Relaxed structures: Sn2SiSSe5

In Sn2SiSSe5, every Si atom was replaced by Zr or Hf. Each began in the structure of Sn2SiSSe5, and the atoms and the lattice relaxed within its symmetry.

Sn2SiSSe5 (P3m1), relaxed in rev-vdW-DF2 (CP2K):
{"group": "P3m1", "cell": {"a": 3.751, "c": 18.146}, "sites": [["S", "1a", 0, 0, 0.2578], ["Se", "1a", 0, 0, 0.5688], ["Se", "1a", 0, 0, 0.9197], ["Se", "1c", "2/3", "1/3", 0.1022], ["Se", "1c", "2/3", "1/3", 0.4024], ["Se", "1c", "2/3", "1/3", 0.7515], ["Si", "1b", "1/3", "2/3", 0.3263], ["Sn", "1b", "1/3", "2/3", 0.0112], ["Sn", "1b", "1/3", "2/3", 0.6602]]}

Sn2ZrSSe5 (P3m1), relaxed in r2SCAN+rVV10 (our DFT code):
{"group": "P3m1", "cell": {"a": 3.793, "c": 18.527}, "sites": [["S", "1a", 0, 0, 0.2543], ["Se", "1a", 0, 0, 0.5793], ["Se", "1a", 0, 0, 0.9177], ["Se", "1c", "2/3", "1/3", 0.0889], ["Se", "1c", "2/3", "1/3", 0.4136], ["Se", "1c", "2/3", "1/3", 0.7505], ["Sn", "1b", "1/3", "2/3", 0.0033], ["Sn", "1b", "1/3", "2/3", 0.6648], ["Zr", "1b", "1/3", "2/3", 0.3276]]}

Sn2ZrSSe5 (P3m1), relaxed in rVV10 (our DFT code):
{"group": "P3m1", "cell": {"a": 3.867, "c": 18.283}, "sites": [["S", "1a", 0, 0, 0.2536], ["Se", "1a", 0, 0, 0.5768], ["Se", "1a", 0, 0, 0.913], ["Se", "1c", "2/3", "1/3", 0.0911], ["Se", "1c", "2/3", "1/3", 0.4154], ["Se", "1c", "2/3", "1/3", 0.755], ["Sn", "1b", "1/3", "2/3", 0.0022], ["Sn", "1b", "1/3", "2/3", 0.6658], ["Zr", "1b", "1/3", "2/3", 0.3272]]}

Sn2ZrSSe5 (P3m1), relaxed in rev-vdW-DF2 (CP2K):
{"group": "P3m1", "cell": {"a": 3.842, "c": 18.314}, "sites": [["S", "1a", 0, 0, 0.2539], ["Se", "1a", 0, 0, 0.5764], ["Se", "1a", 0, 0, 0.9142], ["Se", "1c", "2/3", "1/3", 0.0921], ["Se", "1c", "2/3", "1/3", 0.4139], ["Se", "1c", "2/3", "1/3", 0.7544], ["Sn", "1b", "1/3", "2/3", 0.0032], ["Sn", "1b", "1/3", "2/3", 0.6653], ["Zr", "1b", "1/3", "2/3", 0.3266]]}

Sn2HfSSe5 (P3m1), relaxed in rVV10 (our DFT code):
{"group": "P3m1", "cell": {"a": 3.854, "c": 18.36}, "sites": [["Hf", "1b", "1/3", "2/3", 0.3272], ["S", "1a", 0, 0, 0.2545], ["Se", "1a", 0, 0, 0.5771], ["Se", "1a", 0, 0, 0.9133], ["Se", "1c", "2/3", "1/3", 0.091], ["Se", "1c", "2/3", "1/3", 0.4139], ["Se", "1c", "2/3", "1/3", 0.7549], ["Sn", "1b", "1/3", "2/3", 0.0023], ["Sn", "1b", "1/3", "2/3", 0.6659]]}

Sn2HfSSe5 (P3m1), relaxed in rev-vdW-DF2 (CP2K):
{"group": "P3m1", "cell": {"a": 3.826, "c": 18.333}, "sites": [["Hf", "1b", "1/3", "2/3", 0.3262], ["S", "1a", 0, 0, 0.2543], ["Se", "1a", 0, 0, 0.5758], ["Se", "1a", 0, 0, 0.9151], ["Se", "1c", "2/3", "1/3", 0.0932], ["Se", "1c", "2/3", "1/3", 0.412], ["Se", "1c", "2/3", "1/3", 0.7541], ["Sn", "1b", "1/3", "2/3", 0.0043], ["Sn", "1b", "1/3", "2/3", 0.6649]]}
